Triclinic Sn2Zn3Te2O3 from first principles

Sn2Zn3Te2O3 was modelled from Mg2Zn3O5 (C2; itself made from ZnO by substitution) by replacing 40% of the O by S in an ordered pattern, then replacing S by Te, then replacing Mg by Sn.

Our DFT code relaxed the cell in HSE06, with our DFT code's soft PAW datasets, plane waves to 420 eV, Gaussian smearing of 0.02 eV. A copy was also relaxed with r2SCAN (our DFT code).

Computing times, on virtual CPUs of a shared AMD EPYC server
Method | k-points | One run
HSE06 (our DFT code) | 6×6×5 | 96 s on 6 CPUs
r2SCAN (our DFT code) | 6×6×5 | 2.5 min on 1 CPU
r2SCAN+D3(BJ)-ATM (our DFT code) | 6×6×5 | 93 s on 1 CPU
MGGAC (VASP) | 6×6×5 | not given
DD-r2SCANH (our DFT code) | 4×4×3 | 89 s on 2 CPUs
One run is the wall time to compute the 10-atom cell from scratch, at fixed geometry with those k-points, plus any analysis of its bands, orbitals and charges, which differs between methods. One run of DD-r2SCANH (our DFT code) leaves out the run for its permittivity.

The cell's proportions changed by 25% as it relaxed. Spin-orbit coupling is left out of the properties listed below, though the crystal holds Te.

{"space_group": "P1 (No. 1)", "abc_angstrom": [5.995, 6.412, 6.446], "angles": [63.59, 81.87, 72.67], "sites": [["Te", "1a", 0.4029, 0.1331, 0.191], ["O", "1a", 0.0794, 0.8081, 0.9985], ["O", "1a", 0.6105, 0.7189, 0.8136], ["O", "1a", 0.1332, 0.7007, 0.5593], ["Te", "1a", 0.7661, 0.3517, 0.4776], ["Sn", "1a", 0.7887, 0.3392, 0.0154], ["Sn", "1a", 0.3072, 0.0257, 0.8216], ["Zn", "1a", 0.9097, 0.8281, 0.7466], ["Zn", "1a", 0.454, 0.7053, 0.5519], ["Zn", "1a", 0.0482, 0.6392, 0.3246]]}

At 0 K, PBEsol in our DFT code finds no imaginary vibration at the zone centre.

Property | Method and value
Band gap (eV) | HSE06 gives 1.13, r2SCAN gives 0.86
Formation energy (eV/atom) | HSE06 gives −0.832, r2SCAN gives −0.883
Volume per atom (Å³) | HSE06 gives 21.19, r2SCAN gives 20.98
Harmonic-mean electron mass (m_e) | r2SCAN gives 0.364

In HSE06 the gap is indirect. The machine-learned potential SevenNet-0+D3(BJ) has no result, as it relaxes the parent to another structure.